Relaxed structures: GaAl3P2As2

Films of GaAl3P2As2 with (11-20) faces were cut to different thicknesses. Each has the bulk's composition, and bare surfaces. Indices refer to the conventional cell of the ordered crystal (P3m1). The in-plane lattice was held at the bulk's, and all atoms relaxed.

GaAl3P2As2 (P3m1), relaxed in HSE06:
{"group": "P3m1", "cell": {"a": 3.935, "c": 12.938}, "sites": [["Al", "1b", "1/3", "2/3", 0.4931], ["Al", "1c", "2/3", "1/3", 0.2503], ["Al", "1c", "2/3", "1/3", 0.7501], ["As", "1b", "1/3", "2/3", 0.6837], ["As", "1c", "2/3", "1/3", 0.9406], ["Ga", "1b", "1/3", "2/3", 0.008], ["P", "1b", "1/3", "2/3", 0.1918], ["P", "1c", "2/3", "1/3", 0.4346]]}

GaAl3P2As2 (P3m1), relaxed in r2SCAN+rVV10:
{"group": "P3m1", "cell": {"a": 3.922, "c": 12.913}, "sites": [["Al", "1b", "1/3", "2/3", 0.4935], ["Al", "1c", "2/3", "1/3", 0.2501], ["Al", "1c", "2/3", "1/3", 0.7504], ["As", "1b", "1/3", "2/3", 0.6839], ["As", "1c", "2/3", "1/3", 0.9406], ["Ga", "1b", "1/3", "2/3", 0.0079], ["P", "1b", "1/3", "2/3", 0.1912], ["P", "1c", "2/3", "1/3", 0.4345]]}

The (11-20) surface of GaAl3P2As2 (P3m1), 3.9 Å film, relaxed in HSE06:
16
Lattice="12.9379 0 0 0 6.8157 0 0 0 14.9643" pbc="T T F"
As 4.176 1.135 6.225
As 0.911 5.707 6.232
P 10.611 1.044 6.404
P 7.411 5.737 6.409
Al 6.379 0.84 7.154
Ga 12.78 0.832 7.175
Al 3.123 6.003 7.16
Al 9.57 5.965 7.188
Al 3.123 2.595 7.804
Al 9.57 2.558 7.776
Al 6.379 4.247 7.81
Ga 12.78 4.24 7.789
P 7.411 2.329 8.555
P 10.611 4.451 8.56
As 0.911 2.299 8.732
As 4.176 4.543 8.739

The (11-20) surface of GaAl3P2As2 (P3m1), 3.9 Å film, relaxed in PBEsol:
16
Lattice="12.9134 0 0 0 6.801 0 0 0 14.9643" pbc="T T F"
As 4.172 1.131 6.203
As 0.908 5.707 6.232
P 10.595 1.033 6.383
P 7.397 5.719 6.384
Al 6.366 0.832 7.164
Ga 12.75 0.839 7.184
Al 9.551 5.946 7.198
Al 3.118 5.998 7.181
Al 9.551 2.545 7.767
Al 3.118 2.598 7.783
Al 6.366 4.232 7.8
Ga 12.75 4.239 7.78
P 7.397 2.318 8.581
P 10.595 4.434 8.581
As 0.908 2.307 8.732
As 4.172 4.531 8.762

The (11-20) surface of GaAl3P2As2 (P3m1), 3.9 Å film, relaxed in r2SCAN:
16
Lattice="12.9393 0 0 0 6.809 0 0 0 14.9643" pbc="T T F"
As 4.176 1.132 6.235
As 0.907 5.704 6.248
P 10.617 1.044 6.407
P 7.413 5.729 6.414
Al 6.379 0.838 7.151
Ga 12.778 0.834 7.172
Al 3.121 5.997 7.161
Al 9.575 5.958 7.183
Al 3.121 2.592 7.804
Al 9.575 2.554 7.781
Al 6.379 4.243 7.814
Ga 12.778 4.238 7.792
P 7.413 2.325 8.551
P 10.617 4.449 8.557
As 0.907 2.299 8.716
As 4.176 4.537 8.73

The (11-20) surface of GaAl3P2As2 (P3m1), 3.9 Å film, relaxed in r2SCAN+rVV10:
16
Lattice="12.9134 0 0 0 6.7924 0 0 0 14.9643" pbc="T T F"
As 4.167 1.135 6.228
As 0.904 5.684 6.244
P 10.596 1.047 6.399
P 7.398 5.709 6.405
Al 6.367 0.834 7.148
Ga 12.753 0.832 7.169
Al 9.556 5.944 7.18
Al 3.115 5.984 7.159
Al 9.556 2.548 7.784
Al 3.115 2.588 7.806
Al 6.367 4.23 7.816
Ga 12.753 4.228 7.795
P 7.398 2.312 8.559
P 10.596 4.443 8.565
As 0.904 2.288 8.721
As 4.167 4.531 8.736

The (11-20) surface of GaAl3P2As2 (P3m1), 5.9 Å film, relaxed in HSE06:
24
Lattice="12.9379 0 0 0 6.8157 0 0 0 16.9286" pbc="T T F"
As 4.116 1.31 6.241
As 0.795 5.517 6.234
P 10.503 1.231 6.387
P 7.353 5.571 6.387
Ga 12.718 0.79 6.841
Al 3.082 6.043 6.829
Al 6.376 0.785 6.888
Al 9.548 6.015 6.91
Al 3.406 2.184 8.464
Al 9.818 2.198 8.464
As 0.885 2.278 8.464
P 7.38 2.269 8.464
P 10.564 4.527 8.464
Ga 0.066 4.643 8.464
As 4.161 4.559 8.464
Al 6.684 4.607 8.464
Al 6.376 0.785 10.041
Al 9.548 6.015 10.019
Ga 12.718 0.79 10.087
Al 3.082 6.043 10.099
P 10.503 1.231 10.541
P 7.353 5.571 10.542
As 4.116 1.31 10.687
As 0.795 5.517 10.694

The (11-20) surface of GaAl3P2As2 (P3m1), 5.9 Å film, relaxed in PBEsol:
24
Lattice="12.9134 0 0 0 6.801 0 0 0 16.9286" pbc="T T F"
As 4.104 1.317 6.228
As 0.784 5.502 6.235
P 10.487 1.235 6.375
P 7.337 5.547 6.371
Al 3.069 6.04 6.85
Al 6.356 0.773 6.903
Ga 12.69 0.784 6.864
Al 9.528 6.009 6.926
Al 3.41 2.164 8.464
Al 9.808 2.177 8.464
As 0.889 2.285 8.464
P 7.373 2.267 8.464
As 4.165 4.542 8.464
P 10.553 4.507 8.464
Al 6.687 4.608 8.464
Ga 0.065 4.65 8.464
Al 6.356 0.773 10.026
Al 9.528 6.009 10.003
Ga 12.69 0.784 10.064
Al 3.069 6.04 10.079
P 10.487 1.235 10.554
P 7.337 5.547 10.558
As 4.104 1.317 10.7
As 0.784 5.502 10.694

The (11-20) surface of GaAl3P2As2 (P3m1), 5.9 Å film, relaxed in r2SCAN:
24
Lattice="12.9393 0 0 0 6.809 0 0 0 16.9286" pbc="T T F"
As 4.115 1.303 6.247
As 0.792 5.517 6.243
P 10.512 1.226 6.39
P 7.355 5.57 6.389
Ga 12.72 0.793 6.846
Al 3.082 6.03 6.824
Al 6.376 0.791 6.882
Al 9.554 6.003 6.904
Al 3.398 2.185 8.464
Al 9.819 2.198 8.464
As 0.883 2.28 8.464
P 7.381 2.268 8.464
P 10.569 4.521 8.464
Ga 0.061 4.638 8.464
As 4.159 4.552 8.464
Al 6.678 4.601 8.464
Al 6.376 0.791 10.047
Al 9.554 6.003 10.025
Ga 12.72 0.793 10.083
Al 3.082 6.03 10.104
P 10.512 1.226 10.539
P 7.355 5.57 10.539
As 4.115 1.303 10.681
As 0.792 5.517 10.686

The (11-20) surface of GaAl3P2As2 (P3m1), 5.9 Å film, relaxed in r2SCAN+rVV10:
24
Lattice="12.9134 0 0 0 6.7924 0 0 0 16.9286" pbc="T T F"
As 4.103 1.307 6.246
As 0.787 5.497 6.243
P 10.491 1.229 6.388
P 7.338 5.55 6.386
Ga 12.696 0.79 6.847
Al 3.075 6.015 6.822
Al 6.363 0.789 6.879
Al 9.536 5.988 6.901
Al 3.392 2.18 8.464
Al 9.802 2.192 8.464
As 0.882 2.274 8.464
P 7.368 2.261 8.464
As 4.151 4.543 8.464
P 10.551 4.511 8.464
Ga 0.063 4.627 8.464
Al 6.666 4.59 8.464
Al 6.363 0.789 10.05
Al 9.536 5.988 10.027
Ga 12.696 0.79 10.082
Al 3.075 6.015 10.106
P 10.491 1.229 10.541
P 7.338 5.55 10.542
As 4.103 1.307 10.683
As 0.787 5.497 10.685

The (11-20) surface of GaAl3P2As2 (P3m1), 7.9 Å film, relaxed in HSE06:
32
Lattice="12.9379 0 0 0 6.8157 0 0 0 18.8929" pbc="T T F"
As 4.109 1.27 6.204
As 0.792 5.553 6.205
P 10.491 1.195 6.4
P 7.333 5.608 6.408
Ga 12.688 0.77 6.929
Al 3.047 6.062 6.922
Al 6.325 0.776 7.008
Al 9.5 6.034 7.036
Al 3.34 2.232 8.325
Ga 0.013 4.591 8.338
Al 9.789 2.239 8.388
Al 6.637 4.567 8.391
As 0.854 2.275 8.473
P 7.376 2.275 8.488
P 10.545 4.527 8.494
As 4.144 4.553 8.48
As 4.144 1.145 10.413
P 10.545 1.119 10.399
As 0.854 5.683 10.419
P 7.376 5.683 10.405
Al 6.637 1.159 10.502
Al 9.789 5.646 10.505
Ga 0.013 1.184 10.555
Al 3.34 5.64 10.568
Al 9.5 2.626 11.857
Al 6.325 4.184 11.885
Al 3.047 2.654 11.971
Ga 12.688 4.178 11.964
P 7.333 2.2 12.485
P 10.491 4.603 12.493
As 0.792 2.145 12.688
As 4.109 4.678 12.688

The (11-20) surface of GaAl3P2As2 (P3m1), 7.9 Å film, relaxed in PBEsol:
32
Lattice="12.9134 0 0 0 6.801 0 0 0 18.8929" pbc="T T F"
As 4.096 1.275 6.191
As 0.785 5.537 6.215
P 10.475 1.196 6.39
P 7.315 5.588 6.396
Al 6.298 0.76 7.035
Ga 12.658 0.759 6.956
Al 3.031 6.065 6.958
Al 9.474 6.032 7.063
Al 3.339 2.219 8.322
Ga 0.013 4.591 8.35
Al 9.78 2.225 8.389
Al 6.635 4.562 8.394
As 0.854 2.278 8.475
P 7.37 2.273 8.489
As 4.145 4.538 8.488
P 10.533 4.51 8.499
As 4.145 1.137 10.405
P 10.533 1.11 10.394
As 0.854 5.679 10.418
P 7.37 5.674 10.404
Ga 0.013 1.19 10.543
Al 6.635 1.162 10.499
Al 9.78 5.626 10.504
Al 3.339 5.619 10.571
Al 9.474 2.631 11.829
Al 3.031 2.665 11.935
Al 6.298 4.161 11.858
Ga 12.658 4.16 11.936
P 7.315 2.187 12.497
P 10.475 4.596 12.503
As 0.785 2.136 12.678
As 4.096 4.675 12.702

The (11-20) surface of GaAl3P2As2 (P3m1), 7.9 Å film, relaxed in r2SCAN:
32
Lattice="12.9393 0 0 0 6.809 0 0 0 18.8929" pbc="T T F"
As 4.108 1.266 6.213
As 0.788 5.55 6.22
P 10.502 1.192 6.405
P 7.337 5.603 6.41
Ga 12.693 0.774 6.932
Al 3.049 6.048 6.914
Al 6.329 0.781 6.994
Al 9.51 6.021 7.022
Al 3.335 2.232 8.328
Ga 0.008 4.587 8.346
Al 9.788 2.237 8.389
Al 6.631 4.562 8.391
As 0.852 2.276 8.471
P 7.375 2.272 8.484
As 4.141 4.549 8.476
P 10.548 4.522 8.491
As 4.141 1.144 10.417
P 10.548 1.118 10.402
As 0.852 5.681 10.422
P 7.375 5.677 10.409
Ga 0.008 1.182 10.547
Al 6.631 1.157 10.502
Al 9.788 5.642 10.504
Al 3.335 5.636 10.565
Al 9.51 2.616 11.871
Al 6.329 4.186 11.899
Al 3.049 2.644 11.979
Ga 12.693 4.178 11.961
P 7.337 2.199 12.483
P 10.502 4.596 12.488
As 0.788 2.146 12.672
As 4.108 4.67 12.68

The (11-20) surface of GaAl3P2As2 (P3m1), 7.9 Å film, relaxed in r2SCAN+rVV10:
32
Lattice="12.9134 0 0 0 6.7924 0 0 0 18.8929" pbc="T T F"
As 4.096 1.269 6.211
As 0.783 5.53 6.222
P 10.482 1.195 6.402
P 7.321 5.583 6.406
Ga 12.668 0.771 6.936
Al 3.041 6.034 6.914
Al 6.315 0.778 6.993
Al 9.491 6.006 7.021
Al 3.329 2.227 8.329
Ga 0.009 4.576 8.349
Al 9.77 2.232 8.389
Al 6.618 4.55 8.391
As 0.851 2.27 8.474
P 7.361 2.265 8.486
As 4.133 4.54 8.479
P 10.529 4.513 8.494
As 4.133 1.143 10.414
P 10.529 1.117 10.399
As 0.851 5.666 10.419
P 7.361 5.661 10.407
Ga 0.009 1.18 10.544
Al 6.618 1.154 10.502
Al 9.77 5.629 10.504
Al 3.329 5.623 10.564
Al 9.491 2.61 11.872
Al 6.315 4.175 11.9
Al 3.041 2.638 11.979
Ga 12.668 4.167 11.957
P 7.321 2.187 12.487
P 10.482 4.591 12.491
As 0.783 2.134 12.671
As 4.096 4.666 12.682

The (11-20) surface of GaAl3P2As2 (P3m1), 9.8 Å film, relaxed in HSE06:
40
Lattice="12.9379 0 0 0 6.8157 0 0 0 20.8572" pbc="T T F"
As 4.095 1.282 6.214
As 0.768 5.544 6.207
P 10.466 1.205 6.424
P 7.316 5.599 6.43
Ga 12.668 0.768 6.901
Al 3.029 6.064 6.883
Al 6.309 0.772 7.002
Al 9.482 6.037 7.032
Al 3.329 2.227 8.349
Al 9.77 2.236 8.428
As 0.846 2.287 8.42
As 4.136 4.542 8.415
Al 6.623 4.571 8.427
Ga 12.936 4.596 8.357
P 7.364 2.285 8.473
P 10.536 4.516 8.475
Al 6.618 1.135 10.429
P 10.518 1.141 10.429
As 4.134 1.159 10.429
Ga 12.913 1.153 10.429
As 0.823 5.664 10.429
Al 3.298 5.668 10.429
P 7.371 5.665 10.429
Al 9.776 5.667 10.429
Al 9.77 2.236 12.429
As 0.846 2.287 12.437
P 7.364 2.285 12.384
As 4.136 4.542 12.442
P 10.536 4.516 12.382
Al 6.623 4.571 12.43
Al 3.329 2.227 12.509
Ga 12.936 4.596 12.5
Al 9.482 6.037 13.825
Al 6.309 0.772 13.855
Ga 12.668 0.768 13.957
Al 3.029 6.064 13.974
P 10.466 1.205 14.434
P 7.316 5.599 14.427
As 4.095 1.282 14.643
As 0.768 5.544 14.65

The (11-20) surface of GaAl3P2As2 (P3m1), 9.8 Å film, relaxed in PBEsol:
40
Lattice="12.9134 0 0 0 6.801 0 0 0 20.8572" pbc="T T F"
As 4.08 1.29 6.207
As 0.757 5.527 6.218
P 10.449 1.209 6.418
P 7.297 5.578 6.42
Ga 12.636 0.756 6.934
Al 3.01 6.068 6.918
Al 6.28 0.756 7.031
Al 9.455 6.037 7.061
Al 3.326 2.214 8.352
Al 9.76 2.223 8.432
As 0.844 2.289 8.427
As 4.136 4.527 8.415
Al 6.619 4.567 8.431
Ga 12.911 4.595 8.368
P 7.356 2.283 8.473
P 10.524 4.5 8.478
Al 6.616 1.137 10.429
P 10.507 1.134 10.429
As 4.134 1.153 10.429
Ga 12.89 1.153 10.429
Al 3.298 5.648 10.429
As 0.824 5.655 10.429
P 7.366 5.656 10.429
Al 9.767 5.65 10.429
Al 9.76 2.223 12.425
As 0.844 2.289 12.43
P 7.356 2.283 12.384
As 4.136 4.527 12.442
P 10.524 4.5 12.38
Al 6.619 4.567 12.426
Al 3.326 2.214 12.505
Ga 12.911 4.595 12.49
Al 6.28 0.756 13.826
Al 9.455 6.037 13.796
Ga 12.636 0.756 13.923
Al 3.01 6.068 13.939
P 10.449 1.209 14.439
P 7.297 5.578 14.437
As 0.757 5.527 14.639
As 4.08 1.29 14.65

The (11-20) surface of GaAl3P2As2 (P3m1), 9.8 Å film, relaxed in r2SCAN:
40
Lattice="12.9393 0 0 0 6.809 0 0 0 20.8572" pbc="T T F"
As 4.095 1.277 6.223
As 0.765 5.542 6.223
P 10.478 1.202 6.427
P 7.321 5.595 6.431
Ga 12.673 0.771 6.908
Al 3.031 6.051 6.878
Al 6.313 0.777 6.99
Al 9.492 6.024 7.019
Al 3.324 2.227 8.351
Al 9.772 2.234 8.428
As 0.844 2.287 8.424
As 4.134 4.537 8.415
Al 6.618 4.566 8.426
Ga 12.934 4.591 8.365
P 7.364 2.282 8.472
P 10.54 4.512 8.474
Al 6.612 1.135 10.429
P 10.522 1.141 10.429
As 4.13 1.158 10.429
Ga 12.911 1.152 10.429
As 0.822 5.66 10.429
Al 3.295 5.662 10.429
P 7.369 5.659 10.429
Al 9.774 5.662 10.429
Al 9.772 2.234 12.429
As 0.844 2.287 12.433
P 7.364 2.282 12.386
As 4.134 4.537 12.442
P 10.54 4.512 12.383
Al 6.618 4.566 12.432
Al 3.324 2.227 12.506
Ga 12.934 4.591 12.492
Al 9.492 6.024 13.838
Al 6.313 0.777 13.867
Ga 12.673 0.771 13.95
Al 3.031 6.051 13.979
P 10.478 1.202 14.431
P 7.321 5.595 14.426
As 4.095 1.277 14.635
As 0.765 5.542 14.634

The (11-20) surface of GaAl3P2As2 (P3m1), 9.8 Å film, relaxed in r2SCAN+rVV10:
40
Lattice="12.9134 0 0 0 6.7924 0 0 0 20.8572" pbc="T T F"
As 4.082 1.28 6.223
As 0.759 5.522 6.227
P 10.458 1.205 6.427
P 7.304 5.575 6.429
Ga 12.648 0.768 6.915
Al 3.023 6.036 6.88
Al 6.299 0.774 6.99
Al 9.474 6.01 7.02
Al 3.318 2.221 8.355
Al 9.754 2.229 8.43
As 0.843 2.281 8.43
As 4.126 4.527 8.419
Al 6.606 4.555 8.428
Ga 12.909 4.58 8.371
P 7.35 2.275 8.474
P 10.522 4.502 8.478
Al 6.599 1.131 10.429
P 10.503 1.139 10.429
Ga 12.886 1.149 10.429
As 4.123 1.157 10.429
As 0.821 5.646 10.429
Al 3.289 5.649 10.429
P 7.355 5.644 10.429
Al 9.756 5.648 10.429
Al 9.754 2.229 12.427
As 0.843 2.281 12.427
P 7.35 2.275 12.383
As 4.126 4.527 12.438
P 10.522 4.502 12.379
Al 6.606 4.555 12.429
Al 3.318 2.221 12.502
Ga 12.909 4.58 12.487
Al 9.474 6.01 13.838
Al 6.299 0.774 13.867
Ga 12.648 0.768 13.942
Al 3.023 6.036 13.977
P 10.458 1.205 14.431
P 7.304 5.575 14.428
As 4.082 1.28 14.634
As 0.759 5.522 14.63
